Relaxed structures: GeAs2Te4

In GeAs2Te4, one Te atom in 16 (6-fold site) was replaced by Cl, Br or I. All runs used one cell of 28 atoms, in which the atoms and the lattice relaxed.

Cl substituting for Te (6-fold site) in GeAs2Te4 (R-3m), 1 in 16, relaxed in r2SCAN+rVV10:
{"group": "R3m", "cell": {"a": 8.19, "c": 40.283}, "sites": [["As", "3a", 0, 0, 0.4293], ["As", "3a", 0, 0, 0.5834], ["As", "9b", 0.1671, 0.3342, 0.9072], ["As", "9b", 0.1695, 0.339, 0.7547], ["Cl", "3a", 0, 0, 0.7093], ["Ge", "3a", 0, 0, 0.0073], ["Ge", "9b", 0.002, 0.501, 0.997], ["Te", "3a", 0, 0, 0.1244], ["Te", "3a", 0, 0, 0.2917], ["Te", "3a", 0, 0, 0.8705], ["Te", "9b", 0.001, 0.5005, 0.2904], ["Te", "9b", 0.1674, 0.3348, 0.0443], ["Te", "9b", 0.1675, 0.335, 0.2053], ["Te", "9b", 0.1688, 0.3376, 0.4624]]}

Cl substituting for Te (6-fold site) in GeAs2Te4 (R-3m), 1 in 16, relaxed in rVV10:
{"group": "R3m", "cell": {"a": 8.412, "c": 40.238}, "sites": [["As", "3a", 0, 0, 0.4312], ["As", "3a", 0, 0, 0.5819], ["As", "9b", 0.1675, 0.3351, 0.9046], ["As", "9b", 0.1699, 0.3398, 0.7568], ["Cl", "3a", 0, 0, 0.7109], ["Ge", "3a", 0, 0, 0.0078], ["Ge", "9b", 0.0006, 0.5003, 0.997], ["Te", "3a", 0, 0, 0.1276], ["Te", "3a", 0, 0, 0.291], ["Te", "3a", 0, 0, 0.8677], ["Te", "9b", 0.002, 0.501, 0.2893], ["Te", "9b", 0.167, 0.3339, 0.0457], ["Te", "9b", 0.1678, 0.3356, 0.2024], ["Te", "9b", 0.1686, 0.3371, 0.4649]]}

Br substituting for Te (6-fold site) in GeAs2Te4 (R-3m), 1 in 16, relaxed in r2SCAN+rVV10:
{"group": "R3m", "cell": {"a": 8.21, "c": 40.337}, "sites": [["As", "3a", 0, 0, 0.4162], ["As", "3a", 0, 0, 0.5706], ["As", "9b", 0.0014, 0.5007, 0.4266], ["As", "9b", 0.0086, 0.5043, 0.578], ["Br", "3a", 0, 0, 0.2902], ["Ge", "3a", 0, 0, 0.9921], ["Ge", "9b", 0.1689, 0.3379, 0.3371], ["Te", "3a", 0, 0, 0.1297], ["Te", "3a", 0, 0, 0.7094], ["Te", "3a", 0, 0, 0.8743], ["Te", "9b", 0.0009, 0.5005, 0.2889], ["Te", "9b", 0.0018, 0.5009, 0.1281], ["Te", "9b", 0.0037, 0.5019, 0.8709], ["Te", "9b", 0.1673, 0.3345, 0.043]]}

Br substituting for Te (6-fold site) in GeAs2Te4 (R-3m), 1 in 16, relaxed in rVV10:
{"group": "R3m", "cell": {"a": 8.435, "c": 40.277}, "sites": [["As", "3a", 0, 0, 0.4178], ["As", "3a", 0, 0, 0.5687], ["As", "9b", 0.0021, 0.501, 0.4293], ["As", "9b", 0.0092, 0.5046, 0.5757], ["Br", "3a", 0, 0, 0.2887], ["Ge", "3a", 0, 0, 0.9916], ["Ge", "9b", 0.1685, 0.3371, 0.3372], ["Te", "3a", 0, 0, 0.1327], ["Te", "3a", 0, 0, 0.7102], ["Te", "3a", 0, 0, 0.8711], ["Te", "9b", 0, 0.5, 0.2874], ["Te", "9b", 0.0026, 0.5013, 0.131], ["Te", "9b", 0.0029, 0.5015, 0.8682], ["Te", "9b", 0.1677, 0.3355, 0.0442]]}

I substituting for Te (6-fold site) in GeAs2Te4 (R-3m), 1 in 16, relaxed in r2SCAN+rVV10:
{"group": "R3m", "cell": {"a": 8.238, "c": 40.475}, "sites": [["As", "3a", 0, 0, 0.4156], ["As", "3a", 0, 0, 0.5705], ["As", "9b", 0.0024, 0.5012, 0.4274], ["As", "9b", 0.0129, 0.5064, 0.5768], ["Ge", "3a", 0, 0, 0.9911], ["Ge", "9b", 0.1708, 0.3415, 0.3383], ["I", "3a", 0, 0, 0.2898], ["Te", "3a", 0, 0, 0.1303], ["Te", "3a", 0, 0, 0.7113], ["Te", "3a", 0, 0, 0.8721], ["Te", "9b", 0.0002, 0.5001, 0.2885], ["Te", "9b", 0.0025, 0.5012, 0.1281], ["Te", "9b", 0.0028, 0.5014, 0.8708], ["Te", "9b", 0.1673, 0.3346, 0.0432]]}

I substituting for Te (6-fold site) in GeAs2Te4 (R-3m), 1 in 16, relaxed in rVV10:
{"group": "R3m", "cell": {"a": 8.47, "c": 40.33}, "sites": [["As", "3a", 0, 0, 0.4316], ["As", "3a", 0, 0, 0.5825], ["As", "9b", 0.1679, 0.3359, 0.9033], ["As", "9b", 0.1734, 0.3468, 0.7589], ["Ge", "3a", 0, 0, 0.0092], ["Ge", "9b", 0.0082, 0.5041, 0.9949], ["I", "3a", 0, 0, 0.7115], ["Te", "3a", 0, 0, 0.1311], ["Te", "3a", 0, 0, 0.2879], ["Te", "3a", 0, 0, 0.8668], ["Te", "9b", 0.0009, 0.5004, 0.7129], ["Te", "9b", 0.0023, 0.5012, 0.2888], ["Te", "9b", 0.1675, 0.3351, 0.4654], ["Te", "9b", 0.1682, 0.3364, 0.2022]]}
